Monoclinic Hf3Ni2Ge4 from first principles

Hf3Ni2Ge4 was modelled from Hf3Ni2Si4 (C2/m) by replacing Si by Ge.

The geometry is from r2SCAN (our DFT code, 500 eV cutoff) under symmetry constraints. Values from the hybrid HSE06 (our DFT code), PBEsol (our DFT code) and the machine-learned potential PET-OMat-S follow a separate relaxation.

Computing times, on virtual CPUs of a shared AMD EPYC server
Method | k-points | One run
r2SCAN (our DFT code) | 9×9×4 | 2.2 min on 1 CPU
r2SCAN (VASP) | 9×9×4 | not given
PBEsol (our DFT code) | 9×9×4 | 78 s on 1 CPU
TM (VASP) | 9×9×4 | not given
r2SCAN+rVV10 (our DFT code) | 9×9×4 | 1.8 min on 1 CPU
HSE06 (our DFT code) | 9×9×4 | 1.7 min on 8 CPUs
PET-OMat-S | n/a | under 1 s on 1 CPU
One run is the wall time to compute the 9-atom cell from scratch, at fixed geometry with those k-points, plus any analysis of its bands, orbitals and charges, which differs between methods.

The properties listed below are for a state with no moment on Ni. HSE06 tends to make a metal's bands too wide and its moments too large, so a GGA is often nearer to measurement. The density of states is a broadened average over interpolated bands, and can be 20% or more from the value at the Fermi level itself.

The crystal is monoclinic (C2/m). Its primitive cell in POSCAR format:
Hf3Ni2Ge4
1.0
5.0076 -1.9916 0.0379
5.0076 1.9916 0.0379
-2.562 0 7.229
Ge Ni Hf
4 2 3
Direct
0.0811 0.0811 0.3943
0.9189 0.9189 0.6057
0.2943 0.2943 0.9231
0.7057 0.7057 0.0769
0.3105 0.3105 0.6296
0.6895 0.6895 0.3704
0 0 0
0.3716 0.3716 0.307
0.6284 0.6284 0.693

Formation energy (eV/atom): r2SCAN gives −0.574, HSE06 gives −0.629, PBEsol gives −0.630, PET-OMat-S gives −0.558
Volume per atom (Å³): r2SCAN gives 16.06, HSE06 gives 16.07, PBEsol gives 15.82, PET-OMat-S gives 16.38
Bulk modulus (GPa): PET-OMat-S gives 140
Density of states within 0.4 eV of E_F (states/eV per atom): r2SCAN gives 0.42, HSE06 gives 0.31, PBEsol gives 0.44

It has no band gap in r2SCAN, and the states at the Fermi level are mainly Hf d and Ni d. It has none in HSE06 either.

At 0 K, PET-OMat-S finds no imaginary vibration in a supercell of 72 atoms.